Relaxed structures: CsBrCl2

In CsBrCl2, every Cl atom was replaced by F or I. Each began in the structure of CsBrCl2, and the atoms and the lattice relaxed within its symmetry.

CsBrCl2 (R-3m), relaxed in r2SCAN (our DFT code):
{"group": "R-3m", "cell": {"a": 6.257, "c": 11.893}, "sites": [["Br", "3b", 0, 0, 0.5], ["Cl", "6c", 0, 0, 0.2974], ["Cs", "3a", 0, 0, 0]]}

CsBrCl2 (R-3m), relaxed in OFR2 (VASP):
{"group": "R-3m", "cell": {"a": 6.111, "c": 11.739}, "sites": [["Br", "3b", 0, 0, 0.5], ["Cl", "6c", 0, 0, 0.2955], ["Cs", "3a", 0, 0, 0]]}

CsBrCl2 (R-3m), relaxed in TPSS (VASP):
{"group": "R-3m", "cell": {"a": 6.514, "c": 12.234}, "sites": [["Br", "3b", 0, 0, 0.5], ["Cl", "6c", 0, 0, 0.3017], ["Cs", "3a", 0, 0, 0]]}

CsBrCl2 (R-3m), relaxed in vdW-DF-cx (SIESTA):
{"group": "R-3m", "cell": {"a": 6.085, "c": 11.834}, "sites": [["Br", "3b", 0, 0, 0.5], ["Cl", "6c", 0, 0, 0.2939], ["Cs", "3a", 0, 0, 0]]}

CsBrF2 (R-3m), relaxed in r2SCAN (our DFT code):
{"group": "R-3m", "cell": {"a": 5.699, "c": 10.084}, "sites": [["Br", "3b", 0, 0, 0.5], ["Cs", "3a", 0, 0, 0], ["F", "6c", 0, 0, 0.3047]]}

CsBrF2 (R-3m), relaxed in PBEsol (our DFT code):
{"group": "R-3m", "cell": {"a": 5.662, "c": 9.986}, "sites": [["Br", "3b", 0, 0, 0.5], ["Cs", "3a", 0, 0, 0], ["F", "6c", 0, 0, 0.3031]]}

CsBrF2 (R-3m), relaxed in OFR2 (VASP):
{"group": "R-3m", "cell": {"a": 5.585, "c": 10.008}, "sites": [["Br", "3b", 0, 0, 0.5], ["Cs", "3a", 0, 0, 0], ["F", "6c", 0, 0, 0.3026]]}

CsBrF2 (R-3m), relaxed in vdW-DF-cx (SIESTA):
{"group": "R-3m", "cell": {"a": 5.584, "c": 10.164}, "sites": [["Br", "3b", 0, 0, 0.5], ["Cs", "3a", 0, 0, 0], ["F", "6c", 0, 0, 0.3024]]}

CsBrI2 (R-3m), relaxed in PBEsol (our DFT code):
{"group": "R-3m", "cell": {"a": 6.75, "c": 13.102}, "sites": [["Br", "3b", 0, 0, 0.5], ["Cs", "3a", 0, 0, 0], ["I", "6c", 0, 0, 0.2908]]}

CsBrI2 (R-3m), relaxed in OFR2 (VASP):
{"group": "R-3m", "cell": {"a": 6.744, "c": 13.08}, "sites": [["Br", "3b", 0, 0, 0.5], ["Cs", "3a", 0, 0, 0], ["I", "6c", 0, 0, 0.2899]]}

CsBrI2 (R-3m), relaxed in TPSS (VASP):
{"group": "R-3m", "cell": {"a": 7.181, "c": 13.801}, "sites": [["Br", "3b", 0, 0, 0.5], ["Cs", "3a", 0, 0, 0], ["I", "6c", 0, 0, 0.2983]]}

CsBrI2 (R-3m), relaxed in vdW-DF-cx (SIESTA):
{"group": "R-3m", "cell": {"a": 6.659, "c": 13.177}, "sites": [["Br", "3b", 0, 0, 0.5], ["Cs", "3a", 0, 0, 0], ["I", "6c", 0, 0, 0.2867]]}
